Relaxed structures: Ti3Sn

The amount of Ag in Ti3Sn was varied, by putting it in place of one Sn atom in cells of 48, 24 and 16 atoms. In each cell the atoms and the lattice relaxed.

Ti3Sn (P63/mmc), relaxed in LDA (VASP):
{"group": "P6_3/mmc", "cell": {"a": 5.774, "c": 4.657}, "sites": [["Sn", "2c", "1/3", "2/3", 0.25], ["Ti", "6h", 0.1638, 0.3277, 0.75]]}

Ti3Sn (P63/mmc), relaxed in r2SCAN+D3(BJ) (our DFT code):
{"group": "P6_3/mmc", "cell": {"a": 5.848, "c": 4.718}, "sites": [["Sn", "2c", "1/3", "2/3", 0.25], ["Ti", "6h", 0.1648, 0.3296, 0.75]]}

Ag substituting for Sn in Ti3Sn (P63/mmc), 8.33% Ag, relaxed in r2SCAN (our DFT code):
{"group": "P-62m", "cell": {"a": 10.176, "c": 9.507}, "sites": [["Ag", "1b", 0, 0, 0.5], ["Sn", "1a", 0, 0, 0], ["Sn", "2c", "1/3", "2/3", 0], ["Sn", "2d", "1/3", "2/3", 0.5], ["Sn", "6i", 0, 0.3326, 0.2502], ["Ti", "3f", 0, 0.5001, 0], ["Ti", "3g", 0, 0.5025, 0.5], ["Ti", "6i", 0, 0.8332, 0.2509], ["Ti", "6j", 0.1638, 0.8305, 0], ["Ti", "6k", 0.1663, 0.8336, 0.5], ["Ti", "12l", 0.1643, 0.6665, 0.2499]]}

Ag substituting for Sn in Ti3Sn (P63/mmc), 8.33% Ag, relaxed in PBEsol (our DFT code):
{"group": "P-62m", "cell": {"a": 10.087, "c": 9.418}, "sites": [["Ag", "1b", 0, 0, 0.5], ["Sn", "1a", 0, 0, 0], ["Sn", "2c", "1/3", "2/3", 0], ["Sn", "2d", "1/3", "2/3", 0.5], ["Sn", "6i", 0, 0.3328, 0.2503], ["Ti", "3f", 0, 0.5005, 0], ["Ti", "3g", 0, 0.503, 0.5], ["Ti", "6i", 0, 0.8326, 0.251], ["Ti", "6j", 0.1633, 0.8301, 0], ["Ti", "6k", 0.1654, 0.8329, 0.5], ["Ti", "12l", 0.1637, 0.6668, 0.25]]}

Ag substituting for Sn in Ti3Sn (P63/mmc), 8.33% Ag, relaxed in r2SCAN+D3(BJ) (our DFT code):
{"group": "P-62m", "cell": {"a": 10.105, "c": 9.445}, "sites": [["Ag", "1b", 0, 0, 0.5], ["Sn", "1a", 0, 0, 0], ["Sn", "2c", "1/3", "2/3", 0], ["Sn", "2d", "1/3", "2/3", 0.5], ["Sn", "6i", 0, 0.3327, 0.2502], ["Ti", "3f", 0, 0.4999, 0], ["Ti", "3g", 0, 0.5025, 0.5], ["Ti", "6i", 0, 0.8333, 0.251], ["Ti", "6j", 0.1638, 0.8305, 0], ["Ti", "6k", 0.1662, 0.8337, 0.5], ["Ti", "12l", 0.1643, 0.6665, 0.2499]]}

Ag substituting for Sn in Ti3Sn (P63/mmc), 8.33% Ag, relaxed in HSE06 (our DFT code):
{"group": "P-62m", "cell": {"a": 10.133, "c": 9.487}, "sites": [["Ag", "1a", 0, 0, 0], ["Sn", "1b", 0, 0, 0.5], ["Sn", "2c", "1/3", "2/3", 0], ["Sn", "2d", "1/3", "2/3", 0.5], ["Sn", "6i", 0, 0.3323, 0.2496], ["Ti", "3f", 0, 0.5014, 0], ["Ti", "3g", 0, 0.4997, 0.5], ["Ti", "6i", 0, 0.834, 0.2496], ["Ti", "6j", 0.1661, 0.3334, 0], ["Ti", "6k", 0.1651, 0.8315, 0.5], ["Ti", "12l", 0.165, 0.6659, 0.2502]]}

Ag substituting for Sn in Ti3Sn (P63/mmc), 8.33% Ag, relaxed in HISS (our DFT code):
{"group": "P-62m", "cell": {"a": 10.092, "c": 9.475}, "sites": [["Ag", "1a", 0, 0, 0], ["Sn", "1b", 0, 0, 0.5], ["Sn", "2c", "1/3", "2/3", 0], ["Sn", "2d", "1/3", "2/3", 0.5], ["Sn", "6i", 0, 0.3322, 0.2495], ["Ti", "3f", 0, 0.5004, 0], ["Ti", "3g", 0, 0.4993, 0.5], ["Ti", "6i", 0, 0.8347, 0.2498], ["Ti", "6j", 0.1656, 0.3336, 0], ["Ti", "6k", 0.1663, 0.8323, 0.5], ["Ti", "12l", 0.1657, 0.6655, 0.2503]]}

Ag substituting for Sn in Ti3Sn (P63/mmc), 8.33% Ag, relaxed in LDA (CP2K):
{"group": "P-62m", "cell": {"a": 9.974, "c": 9.342}, "sites": [["Ag", "1b", 0, 0, 0.5], ["Sn", "1a", 0, 0, 0], ["Sn", "2c", "1/3", "2/3", 0], ["Sn", "2d", "1/3", "2/3", 0.5], ["Sn", "6i", 0, 0.3326, 0.2503], ["Ti", "3f", 0, 0.5, 0], ["Ti", "3g", 0, 0.5032, 0.5], ["Ti", "6i", 0, 0.8329, 0.2513], ["Ti", "6j", 0.1625, 0.8293, 0], ["Ti", "6k", 0.1654, 0.8329, 0.5], ["Ti", "12l", 0.1632, 0.6668, 0.2499]]}

Ag substituting for Sn in Ti3Sn (P63/mmc), 16.7% Ag, relaxed in r2SCAN (our DFT code):
{"group": "R32", "cell": {"a": 10.157, "c": 14.258}, "sites": [["Ag", "3b", 0, 0, 0.5], ["Sn", "6c", 0, 0, 0.1665], ["Sn", "9d", 0, 0.3335, 0], ["Ti", "9d", 0, 0.8304, 0], ["Ti", "9e", 0, 0.5032, 0.5], ["Ti", "18f", 0.0003, 0.8333, 0.6662], ["Ti", "18f", 0.0007, 0.4999, 0.1665]]}

Ag substituting for Sn in Ti3Sn (P63/mmc), 16.7% Ag, relaxed in PBEsol (our DFT code):
{"group": "R32", "cell": {"a": 10.059, "c": 14.137}, "sites": [["Ag", "3a", 0, 0, 0], ["Sn", "6c", 0, 0, 0.3339], ["Sn", "9e", 0, 0.3334, 0.5], ["Ti", "9d", 0, 0.5038, 0], ["Ti", "9e", 0, 0.8292, 0.5], ["Ti", "18f", 0.0001, 0.8327, 0.1663], ["Ti", "18f", 0.0008, 0.5007, 0.6665]]}

Ag substituting for Sn in Ti3Sn (P63/mmc), 16.7% Ag, relaxed in r2SCAN+D3(BJ) (our DFT code):
{"group": "R32", "cell": {"a": 10.084, "c": 14.168}, "sites": [["Ag", "3b", 0, 0, 0.5], ["Sn", "6c", 0, 0, 0.1665], ["Sn", "9d", 0, 0.3334, 0], ["Ti", "9d", 0, 0.8305, 0], ["Ti", "9e", 0, 0.5035, 0.5], ["Ti", "18f", 0.0003, 0.8333, 0.6661], ["Ti", "18f", 0.0007, 0.4997, 0.1664]]}

Ag substituting for Sn in Ti3Sn (P63/mmc), 16.7% Ag, relaxed in HSE06 (our DFT code):
{"group": "R32", "cell": {"a": 10.118, "c": 14.231}, "sites": [["Ag", "3b", 0, 0, 0.5], ["Sn", "6c", 0, 0, 0.1666], ["Sn", "9d", 0, 0.3338, 0], ["Ti", "9d", 0, 0.8315, 0], ["Ti", "9e", 0, 0.5022, 0.5], ["Ti", "18f", 0.0001, 0.4987, 0.1665], ["Ti", "18f", 0.0009, 0.8345, 0.6664]]}

Ag substituting for Sn in Ti3Sn (P63/mmc), 16.7% Ag, relaxed in HISS (our DFT code):
{"group": "R32", "cell": {"a": 10.075, "c": 14.222}, "sites": [["Ag", "3a", 0, 0, 0], ["Sn", "6c", 0, 0, 0.3333], ["Sn", "9e", 0, 0.3339, 0.5], ["Ti", "9d", 0, 0.5011, 0], ["Ti", "9e", 0, 0.8323, 0.5], ["Ti", "18f", 0.0001, 0.4982, 0.6664], ["Ti", "18f", 0.0013, 0.8353, 0.1664]]}

Ag substituting for Sn in Ti3Sn (P63/mmc), 16.7% Ag, relaxed in LDA (CP2K):
{"group": "R32", "cell": {"a": 9.942, "c": 14.038}, "sites": [["Ag", "3b", 0, 0, 0.5], ["Sn", "6c", 0, 0, 0.1656], ["Sn", "9d", 0, 0.3335, 0], ["Ti", "9d", 0, 0.828, 0], ["Ti", "9e", 0, 0.5046, 0.5], ["Ti", "18f", 0.0003, 0.8331, 0.6662], ["Ti", "18f", 0.0009, 0.5005, 0.1663]]}

Ag substituting for Sn in Ti3Sn (P63/mmc), 25% Ag, relaxed in r2SCAN (our DFT code):
{"group": "P-6m2", "cell": {"a": 5.857, "c": 9.497}, "sites": [["Ag", "1a", 0, 0, 0], ["Sn", "1b", 0, 0, 0.5], ["Sn", "2h", "1/3", "2/3", 0.2488], ["Ti", "3j", 0.0023, 0.5011, 0], ["Ti", "3k", 0.5018, 0.0036, 0.5], ["Ti", "6n", 0.3347, 0.1673, 0.2499]]}

Ag substituting for Sn in Ti3Sn (P63/mmc), 25% Ag, relaxed in PBEsol (our DFT code):
{"group": "P-6m2", "cell": {"a": 5.803, "c": 9.411}, "sites": [["Ag", "1a", 0, 0, 0], ["Sn", "1b", 0, 0, 0.5], ["Sn", "2h", "1/3", "2/3", 0.2491], ["Ti", "3j", 0.0013, 0.5007, 0], ["Ti", "3k", 0.5026, 0.0052, 0.5], ["Ti", "6n", 0.3362, 0.1681, 0.2495]]}

Ag substituting for Sn in Ti3Sn (P63/mmc), 25% Ag, relaxed in LDA (VASP):
{"group": "P-6m2", "cell": {"a": 5.734, "c": 9.322}, "sites": [["Ag", "1a", 0, 0, 0], ["Sn", "1b", 0, 0, 0.5], ["Sn", "2h", "1/3", "2/3", 0.2491], ["Ti", "3j", 0.0008, 0.5004, 0], ["Ti", "3k", 0.503, 0.0061, 0.5], ["Ti", "6n", 0.3365, 0.1682, 0.2495]]}

Ag substituting for Sn in Ti3Sn (P63/mmc), 25% Ag, relaxed in r2SCAN+D3(BJ) (our DFT code):
{"group": "P-6m2", "cell": {"a": 5.817, "c": 9.432}, "sites": [["Ag", "1a", 0, 0, 0], ["Sn", "1b", 0, 0, 0.5], ["Sn", "2h", "1/3", "2/3", 0.2488], ["Ti", "3j", 0.0021, 0.5011, 0], ["Ti", "3k", 0.5018, 0.0035, 0.5], ["Ti", "6n", 0.3345, 0.1672, 0.2498]]}

Ag substituting for Sn in Ti3Sn (P63/mmc), 25% Ag, relaxed in HSE06 (our DFT code):
{"group": "P-6m2", "cell": {"a": 5.837, "c": 9.48}, "sites": [["Ag", "1a", 0, 0, 0], ["Sn", "1b", 0, 0, 0.5], ["Sn", "2h", "1/3", "2/3", 0.2482], ["Ti", "3j", 0.0036, 0.5018, 0], ["Ti", "3k", 0.5005, 0.001, 0.5], ["Ti", "6n", 0.3326, 0.1663, 0.2506]]}

Ag substituting for Sn in Ti3Sn (P63/mmc), 25% Ag, relaxed in HISS (our DFT code):
{"group": "P-6m2", "cell": {"a": 5.814, "c": 9.477}, "sites": [["Ag", "1a", 0, 0, 0], ["Sn", "1b", 0, 0, 0.5], ["Sn", "2h", "1/3", "2/3", 0.248], ["Ti", "3j", 0.0043, 0.5021, 0], ["Ti", "3k", 0.0008, 0.5004, 0.5], ["Ti", "6n", 0.3312, 0.1656, 0.251]]}
